Relaxed structures: Ta2NbRu3

Biaxial strain was applied to Ta2NbRu3 in the (001) plane. Positive strain is tensile. The atoms and the rest of the lattice relaxed, so that the only stress is the imposed one.

Ta2NbRu3 (P4/mmm), -1% biaxial strain in the (001) plane, relaxed in PBE (VASP):
{"group": "P4/mmm", "cell": {"a": 3.043, "c": 10.329}, "sites": [["Nb", "1d", 0.5, 0.5, 0.5], ["Ru", "1a", 0, 0, 0], ["Ru", "2g", 0, 0, 0.3174], ["Ta", "2h", 0.5, 0.5, 0.1659]]}

Ta2NbRu3 (P4/mmm), -2% biaxial strain in the (001) plane, relaxed in PBE (VASP):
{"group": "P4/mmm", "cell": {"a": 3.012, "c": 10.449}, "sites": [["Nb", "1d", 0.5, 0.5, 0.5], ["Ru", "1a", 0, 0, 0], ["Ru", "2g", 0, 0, 0.3196], ["Ta", "2h", 0.5, 0.5, 0.1658]]}

Ta2NbRu3 (P4/mmm), -3% biaxial strain in the (001) plane, relaxed in PBE (VASP):
{"group": "P4/mmm", "cell": {"a": 2.981, "c": 10.579}, "sites": [["Nb", "1d", 0.5, 0.5, 0.5], ["Ru", "1a", 0, 0, 0], ["Ru", "2g", 0, 0, 0.322], ["Ta", "2h", 0.5, 0.5, 0.1658]]}

Ta2NbRu3 (P4/mmm), -3% biaxial strain in the (001) plane, other dimensions held, relaxed in PBE (VASP):
{"group": "P4/mmm", "cell": {"a": 2.981, "c": 10.225}, "sites": [["Nb", "1d", 0.5, 0.5, 0.5], ["Ru", "1a", 0, 0, 0], ["Ru", "2g", 0, 0, 0.3223], ["Ta", "2h", 0.5, 0.5, 0.1662]]}
